Relaxed structures: Mg3Zn2O5

Films of Mg3Zn2O5 with (110) faces were cut to different thicknesses. Each has the bulk's composition, and bare surfaces. Indices refer to the conventional cell of the ordered crystal (I4/mmm). On the cubic axes of the simpler crystal in which Mg and Zn aren't told apart, (110) is of the type {100}. The in-plane lattice was held at the bulk's, and all atoms relaxed.

Mg3Zn2O5 (I4/mmm), relaxed in PBEsol:
{"group": "I4/mmm", "cell": {"a": 2.997, "c": 21.169}, "sites": [["Mg", "2b", 0, 0, 0.5], ["Mg", "4e", 0, 0, 0.1], ["O", "2a", 0, 0, 0], ["O", "4e", 0, 0, 0.1993], ["O", "4e", 0, 0, 0.4011], ["Zn", "4e", 0, 0, 0.3001]]}

The (110) surface of Mg3Zn2O5 (I4/mmm), 4.2 Å film, relaxed in PBEsol:
20
Lattice="4.2379 0 0 -2.119 10.5841 0 0 0 15.1187" pbc="T T F"
O 2.119 4.243 6.443
O 0 6.341 6.443
Mg 0 0 6.542
O 2.119 0 6.482
O 0 2.118 6.49
Mg 2.119 2.135 6.531
Zn 0 4.242 6.543
Zn 2.119 6.342 6.543
Mg 0 8.45 6.531
O 2.119 8.466 6.49
O 0 0 8.637
Mg 2.119 0 8.576
Mg 0 2.135 8.588
O 2.119 2.118 8.628
Zn 2.119 4.242 8.576
Zn 0 6.342 8.576
Mg 2.119 8.45 8.588
O 0 8.466 8.628
O 0 4.243 8.675
O 2.119 6.341 8.675

The (110) surface of Mg3Zn2O5 (I4/mmm), 6.4 Å film, relaxed in PBEsol:
30
Lattice="4.2379 0 0 -2.119 10.5841 0 0 0 17.2374" pbc="T T F"
Mg 0 0 6.541
O 2.119 0 6.494
O 0 2.117 6.496
Mg 2.119 2.13 6.536
Zn 0 4.24 6.505
O 2.119 4.243 6.453
O 0 6.341 6.453
Zn 2.119 6.344 6.505
Mg 0 8.454 6.536
O 2.119 8.467 6.496
O 0 0 8.619
Mg 2.119 0 8.619
Mg 0 2.134 8.619
O 2.119 2.099 8.619
O 0 4.221 8.619
Zn 2.119 4.246 8.619
Zn 0 6.338 8.619
O 2.119 6.363 8.619
O 0 8.485 8.619
Mg 2.119 8.45 8.619
Mg 0 0 10.697
O 2.119 0 10.744
O 0 2.117 10.741
Mg 2.119 2.13 10.701
Zn 0 4.24 10.732
Zn 2.119 6.344 10.732
Mg 0 8.454 10.701
O 2.119 8.467 10.741
O 2.119 4.243 10.784
O 0 6.341 10.784

The (110) surface of Mg3Zn2O5 (I4/mmm), 8.5 Å film, relaxed in PBEsol:
40
Lattice="4.2379 0 0 -2.119 10.5841 0 0 0 19.3561" pbc="T T F"
O 2.119 4.243 6.446
O 0 6.341 6.446
Mg 0 0 6.548
O 2.119 0 6.495
O 0 2.118 6.499
Mg 2.119 2.125 6.54
Zn 0 4.235 6.507
Zn 2.119 6.35 6.507
Mg 0 8.459 6.54
O 2.119 8.467 6.499
O 0 0 8.627
Mg 2.119 0 8.621
Mg 0 2.131 8.624
O 2.119 2.097 8.624
O 0 4.221 8.628
Zn 2.119 4.246 8.59
Zn 0 6.338 8.59
O 2.119 6.363 8.628
O 0 8.488 8.624
Mg 2.119 8.453 8.624
Mg 0 0 10.735
O 2.119 0 10.73
O 0 2.097 10.732
Mg 2.119 2.131 10.732
O 2.119 4.221 10.728
O 0 6.363 10.728
Mg 0 8.453 10.732
O 2.119 8.488 10.732
Zn 0 4.246 10.766
Zn 2.119 6.338 10.766
Mg 2.119 0 12.808
Mg 0 2.125 12.816
Zn 2.119 4.235 12.849
Zn 0 6.35 12.849
Mg 2.119 8.459 12.816
O 0 0 12.861
O 2.119 2.118 12.857
O 0 4.243 12.91
O 2.119 6.341 12.91
O 0 8.467 12.857
